Relaxed structures: In2CdF4

Biaxial strain was applied to In2CdF4 in the (001) plane. Positive strain is tensile. Indices refer to the conventional cell of the ordered crystal (I4/mmm). The atoms and the rest of the lattice relaxed, so that the only stress is the imposed one.

In2CdF4 (I4/mmm), relaxed in r2SCAN+rVV10 (our DFT code):
{"group": "I4/mmm", "cell": {"a": 3.839, "c": 15.358}, "sites": [["Cd", "2a", 0, 0, 0], ["F", "8g", 0, 0.5, 0.0874], ["In", "4e", 0, 0, 0.32]]}

In2CdF4 (I4/mmm), relaxed in rVV10 (our DFT code):
{"group": "I4/mmm", "cell": {"a": 3.934, "c": 15.84}, "sites": [["Cd", "2a", 0, 0, 0], ["F", "8g", 0, 0.5, 0.0859], ["In", "4e", 0, 0, 0.3238]]}

In2CdF4 (I4/mmm), relaxed in optB88-vdW (VASP):
{"group": "I4/mmm", "cell": {"a": 3.921, "c": 15.746}, "sites": [["Cd", "2a", 0, 0, 0], ["F", "8g", 0, 0.5, 0.0862], ["In", "4e", 0, 0, 0.3229]]}

In2CdF4 (I4/mmm), relaxed in LDA (SIESTA):
{"group": "I4/mmm", "cell": {"a": 3.809, "c": 15.132}, "sites": [["Cd", "2a", 0, 0, 0], ["F", "8g", 0, 0.5, 0.0878], ["In", "4e", 0, 0, 0.3187]]}

In2CdF4 (I4/mmm), +1.2% biaxial strain in the (001) plane, relaxed in r2SCAN+rVV10 (our DFT code):
{"group": "I4/mmm", "cell": {"a": 3.885, "c": 15.197}, "sites": [["Cd", "2a", 0, 0, 0], ["F", "8g", 0, 0.5, 0.0875], ["In", "4e", 0, 0, 0.3202]]}

In2CdF4 (I4/mmm), +1.2% biaxial strain in the (001) plane, relaxed in rVV10 (our DFT code):
{"group": "I4/mmm", "cell": {"a": 3.982, "c": 15.686}, "sites": [["Cd", "2a", 0, 0, 0], ["F", "8g", 0, 0.5, 0.086], ["In", "4e", 0, 0, 0.3241]]}

In2CdF4 (I4/mmm), +1.2% biaxial strain in the (001) plane, relaxed in LDA (SIESTA):
{"group": "I4/mmm", "cell": {"a": 3.855, "c": 14.987}, "sites": [["Cd", "2a", 0, 0, 0], ["F", "8g", 0, 0.5, 0.0878], ["In", "4e", 0, 0, 0.319]]}

In2CdF4 (I4/mmm), +2.4% biaxial strain in the (001) plane, relaxed in r2SCAN+rVV10 (our DFT code):
{"group": "I4/mmm", "cell": {"a": 3.931, "c": 15.054}, "sites": [["Cd", "2a", 0, 0, 0], ["F", "8g", 0, 0.5, 0.0876], ["In", "4e", 0, 0, 0.3204]]}

In2CdF4 (I4/mmm), +2.4% biaxial strain in the (001) plane, relaxed in rVV10 (our DFT code):
{"group": "I4/mmm", "cell": {"a": 4.029, "c": 15.499}, "sites": [["Cd", "2a", 0, 0, 0], ["F", "8g", 0, 0.5, 0.0863], ["In", "4e", 0, 0, 0.324]]}

In2CdF4 (I4/mmm), +2.4% biaxial strain in the (001) plane, relaxed in LDA (SIESTA):
{"group": "I4/mmm", "cell": {"a": 3.901, "c": 14.835}, "sites": [["Cd", "2a", 0, 0, 0], ["F", "8g", 0, 0.5, 0.088], ["In", "4e", 0, 0, 0.3192]]}

In2CdF4 (I4/mmm), +3.6% biaxial strain in the (001) plane, relaxed in r2SCAN+rVV10 (our DFT code):
{"group": "I4/mmm", "cell": {"a": 3.977, "c": 14.918}, "sites": [["Cd", "2a", 0, 0, 0], ["F", "8g", 0, 0.5, 0.0877], ["In", "4e", 0, 0, 0.3208]]}

In2CdF4 (I4/mmm), +3.6% biaxial strain in the (001) plane, relaxed in rVV10 (our DFT code):
{"group": "I4/mmm", "cell": {"a": 4.076, "c": 15.331}, "sites": [["Cd", "2a", 0, 0, 0], ["F", "8g", 0, 0.5, 0.0867], ["In", "4e", 0, 0, 0.324]]}

In2CdF4 (I4/mmm), +3.6% biaxial strain in the (001) plane, relaxed in optB88-vdW (VASP):
{"group": "I4/mmm", "cell": {"a": 4.062, "c": 15.258}, "sites": [["Cd", "2a", 0, 0, 0], ["F", "8g", 0, 0.5, 0.0869], ["In", "4e", 0, 0, 0.3232]]}

In2CdF4 (I4/mmm), +3.6% biaxial strain in the (001) plane, relaxed in LDA (SIESTA):
{"group": "I4/mmm", "cell": {"a": 3.947, "c": 14.682}, "sites": [["Cd", "2a", 0, 0, 0], ["F", "8g", 0, 0.5, 0.0881], ["In", "4e", 0, 0, 0.3195]]}

In2CdF4 (I4/mmm), +3.6% biaxial strain in the (001) plane, other dimensions held, relaxed in r2SCAN+rVV10 (our DFT code):
{"group": "I4/mmm", "cell": {"a": 3.977, "c": 15.347}, "sites": [["Cd", "2a", 0, 0, 0], ["F", "8g", 0, 0.5, 0.0858], ["In", "4e", 0, 0, 0.3243]]}

In2CdF4 (I4/mmm), +3.6% biaxial strain in the (001) plane, other dimensions held, relaxed in rVV10 (our DFT code):
{"group": "I4/mmm", "cell": {"a": 4.076, "c": 15.847}, "sites": [["Cd", "2a", 0, 0, 0], ["F", "8g", 0, 0.5, 0.0844], ["In", "4e", 0, 0, 0.3284]]}

In2CdF4 (I4/mmm), +3.6% biaxial strain in the (001) plane, other dimensions held, relaxed in LDA (SIESTA):
{"group": "I4/mmm", "cell": {"a": 3.947, "c": 15.133}, "sites": [["Cd", "2a", 0, 0, 0], ["F", "8g", 0, 0.5, 0.0861], ["In", "4e", 0, 0, 0.3234]]}
